Hexagonal RhCo4Ag from first principles

The starting structure is that of Co (P6_3/mmc), with 1/6 of the Co replaced by Rh and 1/6 of the Co replaced by Ag in one ordered arrangement.

Method
PBE: plane-wave DFT (VASP), gave the structure
MACE-MPA-0: machine-learned potential, relaxed for itself
r2SCAN: meta-GGA DFT (GPAW), at the PBE geometry

Computing times, on virtual CPUs of a shared server
Method | k-points | One run
PBE (VASP) | 9×9×8 | not given
r2SCAN (GPAW) | 9×9×8 | 6.6 min on 8 CPUs
MACE-MPA-0 | n/a | under 1 s on 1 CPU
One run is the wall time to compute the 6-atom cell from scratch, at fixed geometry with those k-points, plus any analysis of its bands, orbitals and charges, which differs between methods.

The density of states is a broadened average over interpolated bands, and can be 20% or more from the value at the Fermi level itself. The spins were started parallel, and another order may lie lower.

Structure
The crystal is hexagonal (P-6). Its primitive cell in extended XYZ format, in Å:
6
Lattice="2.295 0 3.975 -4.5899 0 0 0 -4.1871 0" pbc="T T T"
Co -0.856 0 3.882
Co 1.495 0 2.775
Co 0 -2.094 0
Co -0.639 0 1.293
Rh 0 -2.094 2.65
Ag -2.295 -2.094 1.325

Properties
Property | Method and value
Formation energy (eV/atom) | PBE gives 0.222, MACE-MPA-0 gives 0.248
Spin moment per atom (μB) | PBE gives 1.30, r2SCAN gives 1.41
Volume per atom (Å³) | PBE gives 12.73, MACE-MPA-0 gives 12.88
Bulk modulus (GPa) | MACE-MPA-0 gives 153
Density of states at E_F (states/eV per atom) | PBE gives 0.84, r2SCAN gives 0.73

It has no band gap in PBE, and the states at the Fermi level are mainly Co d.

Stability
At 0 K, MACE-MPA-0 finds a vibration that is very soft or unstable. In PBE it is unstable against its elements.